Ga5PAs4 (I-4m2)

This crystal was modelled from Al5PAs4 (I-4m2; itself made from AlAs by substitution) by replacing Al by Ga.

PBEsol: plane-wave DFT (VASP), gave the structure
PET-MAD-S 1.6: machine-learned potential, relaxed for itself

Computing times, on virtual CPUs of a shared server
Method | k-points | One run
PBEsol (VASP) | 6×6×6 | 4.5 min on 1 CPU
PET-MAD-S 1.6 | n/a | under 1 s on 1 CPU
One run is the wall time to compute the 10-atom cell from scratch, at fixed geometry with those k-points, plus any analysis of its bands, orbitals and charges, which differs between methods.

The formation energy's elemental references include orthorhombic P.

data_Ga5PAs4
_symmetry_space_group_name_H-M 'I-4m2'
_symmetry_Int_Tables_number 119
_cell_length_a 3.975
_cell_length_b 3.975
_cell_length_c 28.016
_cell_angle_alpha 90
_cell_angle_beta 90
_cell_angle_gamma 90
loop_
_atom_site_label
_atom_site_fract_x
_atom_site_fract_y
_atom_site_fract_z
Ga1 0 0 0.2029
Ga2 0 0 0.3985
Ga3 0 0 0
P1 0.5 0 0.25
As1 0 0.5 0.1522
As2 0.5 0 0.0508

At 0 K, PET-MAD-S 1.6 finds no imaginary vibration in a supercell of 40 atoms.

Property | Method and value
Band gap (eV) | PBEsol gives 0.67
Formation energy (eV/atom) | PBEsol gives −0.325, PET-MAD-S 1.6 gives −0.454
Volume per atom (Å³) | PBEsol gives 22.14, PET-MAD-S 1.6 gives 22.28
Bulk modulus (GPa) | PET-MAD-S 1.6 gives 65
Harmonic-mean electron mass (m_e) | PBEsol gives 0.041
Harmonic-mean hole mass (m_e) | PBEsol gives 0.10

In PBEsol the gap is direct; the valence edge is mainly As p; the conduction edge is mainly Ga s and As s.

The measured band gap is 1.62 eV at 300 K (quoted by Dudarev, 2023; on samples of about this composition whose sites are disordered), while PBEsol gives 0.67 eV.